Relaxed structures: Mg2Zn3S2O3

In Mg2Zn3S2O3, every S atom was replaced by Se or Te. Each began in the structure of Mg2Zn3S2O3, and the atoms and the lattice relaxed within its symmetry.

Mg2Zn3Se2O3 (P1), relaxed in PBEsol:
10
Lattice="5.565 -2.5413 0.0151 5.5602 2.5307 0.0764 -5.517 0.0739 5.4801" pbc="T T T"
Zn 4.131 0.815 0.555
Se 7.928 -0.201 1.139
Mg 5.763 -1.561 1.442
O 4.499 -0.257 2.233
Zn 3.087 -1.506 2.958
Se 1.134 -0.198 3.441
Mg 4.695 0.802 3.945
O -2.056 -0.181 4.467
Zn 1.714 1.577 5.003
O -0.051 2.328 5.477

Mg2Zn3Se2O3 (P1), relaxed in r2SCAN:
10
Lattice="5.5781 -2.537 0.0063 5.5762 2.5326 0.0515 -5.5484 0.0529 5.5238" pbc="T T T"
Zn 4.143 0.817 0.542
Se 7.938 -0.206 1.121
Mg 5.775 -1.555 1.443
O 4.502 -0.264 2.235
Zn 3.088 -1.516 2.972
Se 1.118 -0.211 3.437
Mg 4.709 0.797 3.949
O -2.077 -0.204 4.494
Zn 1.703 1.557 5.018
O -0.068 2.319 5.499

Mg2Zn3Te2O3 (P1), relaxed in PBEsol:
10
Lattice="5.7039 -2.629 0.0093 5.7101 2.6436 0.0996 -5.653 0.0936 5.6415" pbc="T T T"
Zn 4.314 0.814 0.567
Te 8.137 -0.172 1.204
Mg 5.733 -1.649 1.388
O 4.639 -0.254 2.305
Zn 3.311 -1.57 3.129
Te 1.179 -0.167 3.568
Mg 4.726 0.805 4.07
O -2.055 -0.176 4.645
Zn 1.774 1.846 5.166
O -0.072 2.436 5.609

Mg2Zn3Te2O3 (P1), relaxed in r2SCAN:
10
Lattice="5.7167 -2.6285 -0.0162 5.7239 2.6462 0.0501 -5.7041 0.0653 5.7346" pbc="T T T"
Zn 4.319 0.82 0.537
Te 8.143 -0.181 1.162
Mg 5.735 -1.647 1.383
O 4.627 -0.269 2.304
Zn 3.302 -1.59 3.15
Te 1.153 -0.186 3.571
Mg 4.733 0.795 4.074
O -2.092 -0.204 4.703
Zn 1.743 1.812 5.201
O -0.11 2.426 5.658

Mg2Zn3Se2O3 (P1), held on the lattice of Mg2Zn3S2O3, relaxed in HSE06:
10
Lattice="5.4974 -2.4816 0.0113 5.4982 2.4832 0.0409 -5.4717 0.0325 5.4343" pbc="T T T"
Zn 4.105 0.797 0.537
Se 7.806 -0.213 1.084
Mg 5.693 -1.527 1.428
O 4.44 -0.26 2.203
Zn 3.047 -1.497 2.921
Se 1.091 -0.224 3.382
Mg 4.633 0.768 3.884
O -2.037 -0.217 4.419
Zn 1.681 1.539 4.925
O -0.077 2.262 5.4

Mg2Zn3Se2O3 (P1), held on the lattice of Mg2Zn3S2O3, relaxed in PBEsol:
10
Lattice="5.4598 -2.4781 0.0044 5.4542 2.4655 0.0515 -5.4291 0.0588 5.4176" pbc="T T T"
Zn 4.066 0.787 0.544
Se 7.761 -0.206 1.084
Mg 5.653 -1.533 1.414
O 4.412 -0.252 2.192
Zn 3.02 -1.482 2.905
Se 1.095 -0.209 3.392
Mg 4.58 0.764 3.874
O -2.017 -0.185 4.408
Zn 1.67 1.552 4.916
O -0.076 2.256 5.388

Mg2Zn3Se2O3 (P1), held on the lattice of Mg2Zn3S2O3, relaxed in r2SCAN:
10
Lattice="5.4746 -2.4751 0.0015 5.4724 2.47 0.0365 -5.4546 0.0417 5.4424" pbc="T T T"
Zn 4.081 0.791 0.534
Se 7.779 -0.209 1.078
Mg 5.668 -1.524 1.416
O 4.418 -0.257 2.194
Zn 3.026 -1.488 2.918
Se 1.084 -0.218 3.383
Mg 4.603 0.763 3.876
O -2.034 -0.207 4.423
Zn 1.667 1.533 4.926
O -0.084 2.252 5.402
